Relaxed structures: Mg3Cd3S5Te

In Mg3Cd3S5Te, one S atom in 15 (site 3 of 5) was replaced by P or As. All runs used one cell of 36 atoms, in which the atoms and the lattice relaxed.

P substituting for S (site 3 of 5) in Mg3Cd3S5Te (Cm), 1 in 15, spin-polarized, relaxed in r2SCAN:
36
Lattice="2.5984 0 -9.6203 -7.7901 -6.1445 -0.0229 -7.7901 6.1445 -0.0229" pbc="T T T"
S -0.351 -2.048 -9.504
S -8.173 0.003 -9.501
S -0.383 2.045 -9.479
S -3.733 -4.104 -9.032
S -3.733 0.007 -9.032
S -3.761 4.096 -9.043
Mg -3.79 -2.048 -7.687
Mg -11.612 0.001 -7.704
Mg -3.822 2.047 -7.681
Mg -7.93 -4.072 -7.09
Mg -7.93 -0.024 -7.09
Mg -7.904 4.096 -7.106
Te -6.211 -2.048 -6.345
Te 1.533 0.016 -6.301
Te -6.257 2.033 -6.323
S -10.009 -0.012 -5.86
S -2.177 -2.048 -5.821
S -2.219 2.061 -5.837
Cd -10.08 -2.048 -4.252
Cd -2.293 0.021 -4.294
Cd -10.083 2.028 -4.317
Cd -13.71 0.025 -3.551
Cd -5.947 -2.048 -3.508
Cd -5.92 2.023 -3.528
S -4.483 -4.093 -2.978
S -4.483 -0.003 -2.978
S -4.567 4.096 -2.971
P -8.246 -2.048 -2.547
S -0.467 0.027 -2.469
S -8.257 2.021 -2.492
Cd -8.411 -4.012 -0.973
Cd -8.411 -0.084 -0.973
Cd -8.395 4.096 -1.008
Mg -11.948 -2.048 -0.603
Mg -4.151 0.001 -0.576
Mg -11.942 2.047 -0.599

P substituting for S (site 3 of 5) in Mg3Cd3S5Te (Cm), 1 in 15, spin-polarized, relaxed in PBEsol:
36
Lattice="2.579 0 -9.6 -7.7353 -6.0819 -0.0237 -7.7353 6.0819 -0.0237" pbc="T T T"
S -0.336 -2.027 -9.48
S -8.1 0.01 -9.474
S -0.365 2.017 -9.45
S -3.744 4.055 -9.051
S -3.731 -4.066 -9.042
S -3.731 0.011 -9.042
Mg -3.756 -2.027 -7.692
Mg -11.514 0.001 -7.703
Mg -3.779 2.026 -7.679
Mg -7.884 -4.029 -7.07
Mg -7.884 -0.025 -7.07
Mg -7.857 4.055 -7.089
Te -6.142 -2.027 -6.292
Te 1.549 0.016 -6.251
Te -6.186 2.011 -6.275
S -2.174 -2.027 -5.799
S -9.948 -0.014 -5.831
S -2.212 2.041 -5.807
Cd -2.273 0.018 -4.282
Cd -10.008 2.009 -4.305
Cd -10 -2.027 -4.235
Cd -5.921 -2.027 -3.47
Cd -13.623 0.024 -3.516
Cd -5.888 2.003 -3.493
S -4.452 -4.05 -2.987
S -4.452 -0.004 -2.987
S -4.53 4.055 -2.979
P -8.202 -2.027 -2.534
S -0.473 0.012 -2.473
S -8.208 2.015 -2.497
Cd -8.362 -3.974 -1.01
Cd -8.362 -0.08 -1.01
Cd -8.341 4.055 -1.017
Mg -11.848 -2.027 -0.616
Mg -4.128 0.001 -0.586
Mg -11.864 2.026 -0.61

As substituting for S (site 3 of 5) in Mg3Cd3S5Te (Cm), 1 in 15, spin-polarized, relaxed in r2SCAN:
36
Lattice="2.6023 0 -9.6334 -7.8089 -6.1549 -0.0249 -7.8089 6.1549 -0.0249" pbc="T T T"
S -0.351 -2.052 -9.515
S -8.208 0.005 -9.507
S -0.399 2.046 -9.482
S -3.776 4.103 -9.057
S -3.735 -4.111 -9.039
S -3.735 0.008 -9.039
Mg -3.791 -2.052 -7.698
Mg -11.646 0.001 -7.723
Mg -3.837 2.051 -7.698
Mg -7.955 -4.08 -7.096
Mg -7.955 -0.023 -7.096
Mg -7.924 4.103 -7.116
Te -6.224 -2.052 -6.38
Te 1.532 0.017 -6.309
Te -6.277 2.034 -6.334
S -10.042 -0.003 -5.883
S -2.233 2.055 -5.859
S -2.18 -2.052 -5.825
Cd -10.18 -2.052 -4.306
Cd -2.285 0.025 -4.3
Cd -10.094 2.027 -4.325
Cd -5.885 -2.052 -3.554
Cd -13.751 0.034 -3.559
Cd -5.942 2.017 -3.534
S -4.474 -4.115 -2.983
S -4.474 0.012 -2.983
S -4.606 4.103 -2.971
As -8.263 -2.052 -2.58
S -0.467 0.028 -2.466
S -8.276 2.024 -2.491
Cd -8.413 4.103 -1.017
Cd -8.44 -4.051 -0.93
Cd -8.44 -0.052 -0.93
Mg -11.979 -2.052 -0.607
Mg -4.16 -0.002 -0.576
Mg -11.969 2.054 -0.601

As substituting for S (site 3 of 5) in Mg3Cd3S5Te (Cm), 1 in 15, spin-polarized, relaxed in PBEsol:
36
Lattice="2.5829 0 -9.5958 -7.7489 -6.1093 -0.0243 -7.7489 6.1093 -0.0243" pbc="T T T"
S -0.334 -2.036 -9.481
S -8.132 0.009 -9.462
S -0.383 2.027 -9.438
S -3.722 -4.081 -9.023
S -3.722 0.008 -9.023
S -3.753 4.073 -9.046
Mg -3.758 -2.036 -7.673
Mg -11.548 -0.001 -7.7
Mg -3.799 2.037 -7.675
Mg -7.89 -4.049 -7.053
Mg -7.89 -0.024 -7.053
Mg -7.861 4.073 -7.082
Te -6.161 -2.036 -6.325
Te 1.537 0.016 -6.263
Te -6.212 2.021 -6.287
S -2.168 -2.036 -5.782
S -9.973 -0.003 -5.839
S -2.224 2.039 -5.814
Cd -10.104 -2.036 -4.29
Cd -2.265 0.023 -4.281
Cd -10.014 2.013 -4.305
Cd -5.843 -2.036 -3.528
Cd -13.653 0.032 -3.537
Cd -5.904 2.004 -3.512
S -4.444 -4.086 -2.988
S -4.444 0.013 -2.988
S -4.573 4.073 -2.977
As -8.208 -2.036 -2.568
S -0.469 0.027 -2.46
S -8.218 2.009 -2.485
Cd -8.351 4.073 -1.023
Cd -8.382 -4.024 -0.937
Cd -8.382 -0.049 -0.937
Mg -11.872 -2.036 -0.618
Mg -4.129 -0.003 -0.586
Mg -11.878 2.039 -0.61
